Relaxed structures: SrCuO2

The amount of Sb in SrCuO2 was varied, by putting it in place of one Cu atom in cells of 32 and 16 atoms. In each cell the atoms and the lattice relaxed.

SrCuO2 (P4/mmm), relaxed in r2SCAN+SOC:
{"group": "P4/mmm", "cell": {"a": 3.906, "c": 3.448}, "sites": [["Cu", "1d", 0.5, 0.5, 0.5], ["O", "2e", 0, 0.5, 0.5], ["Sr", "1a", 0, 0, 0]]}

Sb substituting for Cu in SrCuO2 (P4/mmm), 12.5% Sb, relaxed in r2SCAN:
{"group": "I4mm", "cell": {"a": 7.906, "c": 13.846}, "sites": [["Cu", "2a", 0, 0, 0.129], ["Cu", "2a", 0, 0, 0.6128], ["Cu", "2a", 0, 0, 0.876], ["Cu", "4b", 0, 0.5, 0.1246], ["Cu", "4b", 0, 0.5, 0.3731], ["O", "8d", 0, 0.2478, 0.8765], ["O", "8d", 0, 0.2485, 0.1259], ["O", "8d", 0, 0.2505, 0.3652], ["O", "8d", 0, 0.255, 0.6221], ["Sb", "2a", 0, 0, 0.4053], ["Sr", "8c", 0.2397, 0.2397, 0.0039], ["Sr", "8c", 0.2442, 0.2442, 0.7473]]}

Sb substituting for Cu in SrCuO2 (P4/mmm), 12.5% Sb, relaxed in PBEsol:
{"group": "I4mm", "cell": {"a": 7.867, "c": 13.729}, "sites": [["Cu", "2a", 0, 0, 0.1293], ["Cu", "2a", 0, 0, 0.6107], ["Cu", "2a", 0, 0, 0.8764], ["Cu", "4b", 0, 0.5, 0.1243], ["Cu", "4b", 0, 0.5, 0.3734], ["O", "8d", 0, 0.2479, 0.8766], ["O", "8d", 0, 0.2487, 0.1262], ["O", "8d", 0, 0.2532, 0.3655], ["O", "8d", 0, 0.2546, 0.6217], ["Sb", "2a", 0, 0, 0.4052], ["Sr", "8c", 0.2392, 0.2392, 0.0039], ["Sr", "8c", 0.2438, 0.2438, 0.7473]]}

Sb substituting for Cu in SrCuO2 (P4/mmm), 12.5% Sb, relaxed in r2SCAN+SOC:
{"group": "I4mm", "cell": {"a": 7.905, "c": 13.845}, "sites": [["Cu", "2a", 0, 0, 0.1289], ["Cu", "2a", 0, 0, 0.6128], ["Cu", "2a", 0, 0, 0.876], ["Cu", "4b", 0, 0.5, 0.1246], ["Cu", "4b", 0, 0.5, 0.3731], ["O", "8d", 0, 0.2479, 0.8765], ["O", "8d", 0, 0.2485, 0.1259], ["O", "8d", 0, 0.2506, 0.3653], ["O", "8d", 0, 0.2551, 0.6222], ["Sb", "2a", 0, 0, 0.4051], ["Sr", "8c", 0.2398, 0.2398, 0.0038], ["Sr", "8c", 0.2441, 0.2441, 0.7472]]}

Sb substituting for Cu in SrCuO2 (P4/mmm), 12.5% Sb, relaxed in HSE06:
{"group": "I4mm", "cell": {"a": 7.933, "c": 13.81}, "sites": [["Cu", "2a", 0, 0, 0.1292], ["Cu", "2a", 0, 0, 0.6089], ["Cu", "2a", 0, 0, 0.8765], ["Cu", "4b", 0, 0.5, 0.1248], ["Cu", "4b", 0, 0.5, 0.3732], ["O", "8d", 0, 0.2415, 0.8769], ["O", "8d", 0, 0.2461, 0.3648], ["O", "8d", 0, 0.2499, 0.1257], ["O", "8d", 0, 0.2607, 0.6221], ["Sb", "2a", 0, 0, 0.4063], ["Sr", "8c", 0.2402, 0.2402, 0.0038], ["Sr", "8c", 0.2441, 0.2441, 0.748]]}

Sb substituting for Cu in SrCuO2 (P4/mmm), 25% Sb, relaxed in r2SCAN:
{"group": "I4mm", "cell": {"a": 8.0, "c": 6.956}, "sites": [["Cu", "2a", 0, 0, 0.511], ["Cu", "4b", 0, 0.5, 0.4969], ["O", "8d", 0, 0.2466, 0.0117], ["O", "8d", 0, 0.254, 0.4959], ["Sb", "2a", 0, 0, 0.9252], ["Sr", "8c", 0.2409, 0.2409, 0.2467]]}

Sb substituting for Cu in SrCuO2 (P4/mmm), 25% Sb, relaxed in PBEsol:
{"group": "I4mm", "cell": {"a": 7.962, "c": 6.885}, "sites": [["Cu", "2a", 0, 0, 0.5134], ["Cu", "4b", 0, 0.5, 0.4968], ["O", "8d", 0, 0.2498, 0.0107], ["O", "8d", 0, 0.2535, 0.4967], ["Sb", "2a", 0, 0, 0.9238], ["Sr", "8c", 0.2403, 0.2403, 0.2468]]}

Sb substituting for Cu in SrCuO2 (P4/mmm), 25% Sb, relaxed in r2SCAN+SOC:
{"group": "I4mm", "cell": {"a": 7.998, "c": 6.958}, "sites": [["Cu", "2a", 0, 0, 0.5105], ["Cu", "4b", 0, 0.5, 0.4968], ["O", "8d", 0, 0.2467, 0.0119], ["O", "8d", 0, 0.2539, 0.4958], ["Sb", "2a", 0, 0, 0.9254], ["Sr", "8c", 0.241, 0.241, 0.2467]]}

Sb substituting for Cu in SrCuO2 (P4/mmm), 25% Sb, relaxed in HSE06:
{"group": "I4mm", "cell": {"a": 8.006, "c": 6.987}, "sites": [["Cu", "2a", 0, 0, 0.5033], ["Cu", "4b", 0, 0.5, 0.4976], ["O", "8d", 0, 0.2429, 0.0159], ["O", "8d", 0, 0.2465, 0.4938], ["Sb", "2a", 0, 0, 0.9269], ["Sr", "8c", 0.2415, 0.2415, 0.2457]]}
